Relaxed structures: InAl2P2As

One point defect at a time was put into InAl2P2As: Al vacancy (next to 1 As and 3 P); P vacancy (next to 3 Al and 1 In); O interstitial. The perfect cell has 24 atoms. Its lattice was held, and the atoms relaxed.

A neutral Al vacancy (next to 1 As and 3 P) in InAl2P2As (P3m1), 24-atom cell, spin-polarized, relaxed in PBEsol (VASP):
{"group": "P3m1", "cell": {"a": 8.024, "c": 9.833}, "sites": [["Al", "1c", "2/3", "1/3", 0.3332], ["Al", "3d", 0.0003, 0.5001, 0.0011], ["Al", "3d", 0.1616, 0.3232, 0.3278], ["As", "1a", 0, 0, 0.2186], ["As", "3d", 0.0019, 0.5009, 0.2523], ["In", "1b", "1/3", "2/3", 0.6621], ["In", "3d", 0.3324, 0.1662, 0.6771], ["P", "1b", "1/3", "2/3", 0.9245], ["P", "1c", "2/3", "1/3", 0.5747], ["P", "3d", 0.1638, 0.3275, 0.5703], ["P", "3d", 0.3391, 0.1695, 0.9338]]}

A neutral P vacancy (next to 3 Al and 1 In) in InAl2P2As (P3m1), 24-atom cell, spin-polarized, relaxed in PBEsol (VASP):
{"group": "P3m1", "cell": {"a": 8.024, "c": 9.833}, "sites": [["Al", "1a", 0, 0, 0.006], ["Al", "1c", "2/3", "1/3", 0.324], ["Al", "3d", 0.1701, 0.3402, 0.3397], ["Al", "3d", 0.5072, 0.0145, 0.9891], ["As", "1a", 0, 0, 0.2613], ["As", "3d", 0.0048, 0.5024, 0.2407], ["In", "1b", "1/3", "2/3", 0.7474], ["In", "3d", 0.3258, 0.1629, 0.6542], ["P", "1c", "2/3", "1/3", 0.5653], ["P", "3d", 0.1808, 0.3617, 0.5817], ["P", "3d", 0.3281, 0.164, 0.9177]]}

A neutral O interstitial in InAl2P2As (P3m1), 24-atom cell, relaxed in PBEsol (VASP):
25
Lattice="8.0244 0 0 -4.0122 6.9493 0 0 0 9.8333" pbc="T T T"
Al 2.039 3.403 0.031
Al 5.931 3.54 0.023
Al 0.141 6.802 0.055
Al -3.602 6.865 0.118
As 2.009 3.416 2.465
As 6.063 3.394 2.477
As -3.917 6.855 2.543
As 0.066 6.871 2.507
Al 4.019 2.271 3.239
Al 0.04 2.231 3.325
Al 2.068 5.714 3.315
Al -1.926 5.694 3.352
P 3.867 2.362 5.564
P -0.044 2.232 5.681
P -1.951 5.723 5.692
P 2.01 5.77 5.661
In 5.839 1.182 6.459
In 1.979 1.09 6.616
In 0.044 4.55 6.61
In 4.026 4.638 6.605
P 5.786 1.332 8.986
P 2.303 1.114 9.14
P 0.021 4.516 9.147
P 3.979 4.67 9.15
O 7.357 1.053 9.231
